Relaxed structures: YZn2Ga

In YZn2Ga, every Ga atom was replaced by Al, Si or Ge. Each began in the structure of YZn2Ga, and the atoms and the lattice relaxed within its symmetry.

YZn2Ga (Amm2), relaxed in PBEsol:
{"group": "Amm2", "cell": {"a": 6.447, "b": 4.363, "c": 10.08}, "sites": [["Ga", "4c", 0.3021, 0, 0.4802], ["Y", "2a", 0, 0, 0.9997], ["Y", "2b", 0.5, 0, 0.1917], ["Zn", "2a", 0, 0, 0.2948], ["Zn", "2b", 0.5, 0, 0.894], ["Zn", "4c", 0.1921, 0, 0.7199]]}

YZn2Ga (Amm2), relaxed in r2SCAN+SOC:
{"group": "Amm2", "cell": {"a": 6.504, "b": 4.395, "c": 10.178}, "sites": [["Ga", "4c", 0.3033, 0, 0.481], ["Y", "2a", 0, 0, 0.9992], ["Y", "2b", 0.5, 0, 0.1919], ["Zn", "2a", 0, 0, 0.2949], ["Zn", "2b", 0.5, 0, 0.8938], ["Zn", "4c", 0.191, 0, 0.7193]]}

YZn2Al (Amm2), relaxed in PBEsol:
{"group": "Amm2", "cell": {"a": 6.557, "b": 4.371, "c": 10.067}, "sites": [["Al", "4c", 0.3024, 0, 0.4762], ["Y", "2a", 0, 0, 0.0038], ["Y", "2b", 0.5, 0, 0.1883], ["Zn", "2a", 0, 0, 0.2984], ["Zn", "2b", 0.5, 0, 0.8943], ["Zn", "4c", 0.1918, 0, 0.7216]]}

YZn2Al (Amm2), relaxed in r2SCAN+SOC:
{"group": "Amm2", "cell": {"a": 6.613, "b": 4.401, "c": 10.149}, "sites": [["Al", "4c", 0.3038, 0, 0.4764], ["Y", "2a", 0, 0, 0.0035], ["Y", "2b", 0.5, 0, 0.1885], ["Zn", "2a", 0, 0, 0.2991], ["Zn", "2b", 0.5, 0, 0.8946], ["Zn", "4c", 0.1907, 0, 0.7209]]}

YZn2Si (Amm2), unstable to distortion according to a learned potential, relaxed in PBEsol:
{"group": "Amm2", "cell": {"a": 6.363, "b": 4.297, "c": 10.166}, "sites": [["Si", "4c", 0.3126, 0, 0.4904], ["Y", "2a", 0, 0, 0.9978], ["Y", "2b", 0.5, 0, 0.1841], ["Zn", "2a", 0, 0, 0.29], ["Zn", "2b", 0.5, 0, 0.8905], ["Zn", "4c", 0.1924, 0, 0.7186]]}

YZn2Si (Amm2), unstable to distortion according to a learned potential, relaxed in r2SCAN+SOC:
{"group": "Amm2", "cell": {"a": 6.422, "b": 4.322, "c": 10.31}, "sites": [["Si", "4c", 0.3148, 0, 0.4929], ["Y", "2a", 0, 0, 0.9963], ["Y", "2b", 0.5, 0, 0.1846], ["Zn", "2a", 0, 0, 0.287], ["Zn", "2b", 0.5, 0, 0.8903], ["Zn", "4c", 0.1916, 0, 0.7182]]}

YZn2Ge (Amm2), unstable to distortion according to a learned potential, relaxed in PBEsol:
{"group": "Amm2", "cell": {"a": 6.477, "b": 4.307, "c": 10.373}, "sites": [["Ge", "4c", 0.3036, 0, 0.4913], ["Y", "2a", 0, 0, 0.9981], ["Y", "2b", 0.5, 0, 0.183], ["Zn", "2a", 0, 0, 0.2836], ["Zn", "2b", 0.5, 0, 0.8863], ["Zn", "4c", 0.1913, 0, 0.7234]]}

YZn2Ge (Amm2), unstable to distortion according to a learned potential, relaxed in r2SCAN+SOC:
{"group": "Amm2", "cell": {"a": 6.536, "b": 4.321, "c": 10.555}, "sites": [["Ge", "4c", 0.3057, 0, 0.4945], ["Y", "2a", 0, 0, 0.9965], ["Y", "2b", 0.5, 0, 0.1828], ["Zn", "2a", 0, 0, 0.2798], ["Zn", "2b", 0.5, 0, 0.8853], ["Zn", "4c", 0.1906, 0, 0.7234]]}

YZn2Si (Amm2), held on the lattice of YZn2Ga, relaxed in r2SCAN:
{"group": "Amm2", "cell": {"a": 6.505, "b": 4.395, "c": 10.179}, "sites": [["Si", "4c", 0.3159, 0, 0.4917], ["Y", "2a", 0, 0, 0.9965], ["Y", "2b", 0.5, 0, 0.1862], ["Zn", "2a", 0, 0, 0.2885], ["Zn", "2b", 0.5, 0, 0.8898], ["Zn", "4c", 0.191, 0, 0.718]]}

YZn2Si (Amm2), held on the lattice of YZn2Ga, relaxed in PBEsol:
{"group": "Amm2", "cell": {"a": 6.447, "b": 4.363, "c": 10.08}, "sites": [["Si", "4c", 0.3136, 0, 0.4898], ["Y", "2a", 0, 0, 0.9975], ["Y", "2b", 0.5, 0, 0.1856], ["Zn", "2a", 0, 0, 0.2906], ["Zn", "2b", 0.5, 0, 0.8902], ["Zn", "4c", 0.1917, 0, 0.7185]]}

YZn2Si (Amm2), held on the lattice of YZn2Ga, relaxed in r2SCAN+SOC:
{"group": "Amm2", "cell": {"a": 6.504, "b": 4.395, "c": 10.178}, "sites": [["Si", "4c", 0.3159, 0, 0.4917], ["Y", "2a", 0, 0, 0.9965], ["Y", "2b", 0.5, 0, 0.1862], ["Zn", "2a", 0, 0, 0.2885], ["Zn", "2b", 0.5, 0, 0.8898], ["Zn", "4c", 0.191, 0, 0.718]]}
